Monoclinic LiAgFeF4 from first principles

The starting structure is that of Li2CuF4 (Pc), with Cu replaced by Fe, and the Li on one of its sites replaced by Ag.

Method
VASP relaxed the atoms and the lattice in PBE+U, with PBE PAW potentials (Li_sv, F, Fe_pv, Ag), a 520 eV cutoff, Gaussian smearing of 0.05 eV, U = 5.3 eV on Fe d and 4×4×2 k-points along the computed cell's own vectors. r2SCAN was run once at that geometry, with no U, from the same starting spins. The spins are collinear and spin–orbit coupling is left out, so no moment has an orbital part. An atom's moment is the part within a sphere round it, so the atoms' moments needn't add up to the cell's. In a test, such moments on V to Ni lay typically 0.2 to 0.4 μB from measured ordered moments. In a test, a search of spin orders like the one below ended with antiparallel spins for three in four known antiferromagnets, and with parallel ones for seven in eight ferromagnets.

Computing times, on virtual CPUs of a shared server
Method | k-points | Work | Runs | Total CPU time
PBE+U (VASP) | 4×4×2 | 1 cell of 28 atoms, relaxed | 12 | 57 h
r2SCAN (VASP) | 4×4×2 | 1 cell of 28 atoms, fixed geometry | 1 | 4.3 h
A total includes any relaxation, mostly from another method's geometry, and further runs for band edges, spin states, other properties or references, whose cells and meshes can differ.

The atoms moved far, or the cell changed much in shape, as it relaxed. So its bonds may not be those of the starting structure. The PBE+U formation energy is against the pure elements, each relaxed by the same method but with no U on Fe. It includes the fitted corrections of Wang et al. (2021) that the Materials Project uses: −0.462 eV for each F and −2.256 eV for each Fe. In a test on known compounds, such values lay typically 0.05 eV per atom from measured enthalpies, and over 0.18 in one case of ten. It doesn't show whether the crystal is stable against other compounds.

Structure
The crystal is monoclinic (Pc). Its 28-atom cell in JSON:
{"lattice_angstrom": [[0.0, 5.5834, 0.0], [-2.979, 0.0, 4.7637], [10.2963, 0.0, 5.1526]], "species": ["Li", "Li", "Li", "Li", "F", "F", "F", "F", "F", "F", "F", "F", "F", "F", "F", "F", "F", "F", "F", "F", "Fe", "Fe", "Fe", "Fe", "Ag", "Ag", "Ag", "Ag"], "fractional": [[0.2068, 0.8922, 0.1409], [0.7932, 0.3922, 0.1409], [0.2068, 0.3922, 0.6409], [0.7932, 0.8922, 0.6409], [0.6845, 0.4133, 0.3145], [0.5766, 0.6243, 0.0534], [0.4234, 0.1243, 0.0534], [0.3155, 0.9133, 0.3145], [0.1053, 0.5444, 0.1524], [0.0783, 0.2579, 0.4663], [0.9217, 0.7579, 0.4663], [0.8947, 0.0444, 0.1524], [0.6845, 0.9133, 0.8145], [0.5766, 0.1243, 0.5534], [0.4234, 0.6243, 0.5534], [0.3155, 0.4133, 0.8145], [0.1053, 0.0444, 0.6524], [0.0783, 0.7579, 0.9663], [0.9217, 0.2579, 0.9663], [0.8947, 0.5444, 0.6524], [0.2583, 0.9299, 0.4915], [0.7417, 0.4299, 0.4915], [0.2583, 0.4299, 0.9915], [0.7417, 0.9299, 0.9915], [0.7395, 0.9243, 0.3181], [0.2605, 0.4243, 0.3181], [0.7395, 0.4243, 0.8181], [0.2605, 0.9243, 0.8181]]}

Spin moments in μB, in the same order of atoms:
PBE+U: 0.00 0.00 0.00 0.00 −0.03 0.00 0.00 0.03 −0.02 0.00 0.00 0.02 0.03 0.00 0.00 −0.03 0.02 0.00 0.00 −0.02 3.78 −3.78 −3.78 3.78 0.00 0.00 0.00 0.00
r2SCAN: 0.00 0.00 0.00 0.00 −0.05 0.00 0.00 0.05 −0.04 0.00 0.00 0.04 0.05 0.00 0.00 −0.05 0.04 0.00 0.00 −0.04 3.69 −3.69 −3.69 3.69 0.00 0.00 0.00 0.00

Results
Property | Method and value
Net spin moment of the 28-atom cell | PBE+U gives 0.00 μB, r2SCAN gives 0.00 μB
Formation energy | PBE+U gives −2.318 eV/atom
Volume | PBE+U gives 12.84 Å³ per atom

In PBE+U the state given has antiparallel spins that cancel, and a gap at the computed k-points. Its spins started with sizes of 5 μB on Fe. The cell was doubled to hold this order. The crystal was first relaxed from a start with parallel spins, and two other patterns of signs were then tried at that geometry. The lower lay 7 meV per atom of Fe below the first state, so it was relaxed in its turn and is the one given. The first had parallel spins, with a net moment of 16.00 μB for this cell. So small a difference leaves the true order open. The relaxation kept the symmetry of the atoms and their starting spins. Any distortions of under 0.02 Å were then averaged out.